Crystal record: TbNi4Sb12 (Im-3)

The starting structure is that of SrFe4Sb12 (Im-3), with Sr replaced by Tb, and Fe replaced by Ni.

Method
VASP relaxed the atoms and the lattice in PBE, with PBE PAW potentials (Ni_pv, Sb, Tb_3), a 520 eV cutoff, Gaussian smearing of 0.1 eV and 4×4×4 k-points along the computed cell's own vectors. The spins are collinear and spin–orbit coupling is left out, so no moment has an orbital part. An atom's moment is the part within a sphere round it, so the atoms' moments needn't add up to the cell's.

Computing times, on virtual CPUs of a shared server
Method | k-points | Work | Runs | Total CPU time
PBE (VASP) | 4×4×4 | 1 cell of 17 atoms, relaxed | 4 | 71 min
A total includes any relaxation, mostly from another method's geometry, and further runs for band edges, spin states, other properties or references, whose cells and meshes can differ.

A machine-learned potential finds that the relaxed structure, once disturbed, distorts and gains about 7 meV per atom or more. The 4f electrons of Tb are frozen in the core, as in Tb³⁺, so no computed moment includes theirs. By Hund's rules the free ion has 9 μB, from spin and orbit together, and a crystal's field can lower that. The PBE formation energy is against the pure elements, each relaxed by the same method, and has no fitted corrections. In a test on known compounds, such values lay typically 0.05 eV per atom from measured enthalpies, and over 0.18 in one case of ten. It doesn't show whether the crystal is stable against other compounds.

Structure
The crystal is cubic (Im-3). Its 17-atom cell in extended XYZ format, in Å:
17
Lattice="-4.6549 4.6549 4.6549 4.6549 -4.6549 4.6549 4.6549 4.6549 -4.6549" pbc="T T T"
Ni 2.327 2.327 -2.327
Ni 2.327 2.327 2.327
Ni 2.327 -2.327 2.327
Ni -2.327 2.327 2.327
Sb 1.483 3.089 0
Sb 3.172 1.566 4.655
Sb 1.483 6.221 0
Sb 3.172 -1.566 4.655
Sb 4.655 3.172 -1.566
Sb 0 1.483 6.221
Sb 4.655 3.172 1.566
Sb 0 1.483 3.089
Sb 1.566 4.655 3.172
Sb 3.089 0 1.483
Sb -1.566 4.655 3.172
Sb 6.221 0 1.483
Tb 0 0 0

Spin moments in μB, without the 4f electrons of Tb, in the same order of atoms:
PBE: 0.00 0.00 0.00 0.00 0.00 0.00 0.00 0.00 0.00 0.00 0.00 0.00 0.00 0.00 0.00 0.00 0.00

Results
Property | Method and value
Net spin moment of the 17-atom cell, without the 4f electrons of Tb | PBE gives 0.00 μB
Formation energy | PBE gives −0.202 eV/atom
Volume | PBE gives 23.73 Å³ per atom

In PBE the state given has no atom with a moment of 0.1 μB or more, and no gap or one of under 0.1 eV. Its spins started with sizes of 1.5 μB on Ni. The crystal was first relaxed from a start with parallel spins, and two other patterns of signs were then tried at that geometry. Both ended with much the same moments as the first. An order that wasn't tried may lie lower. The relaxation kept the symmetry of the atoms and their starting spins. Any distortions of under 0.02 Å were then averaged out.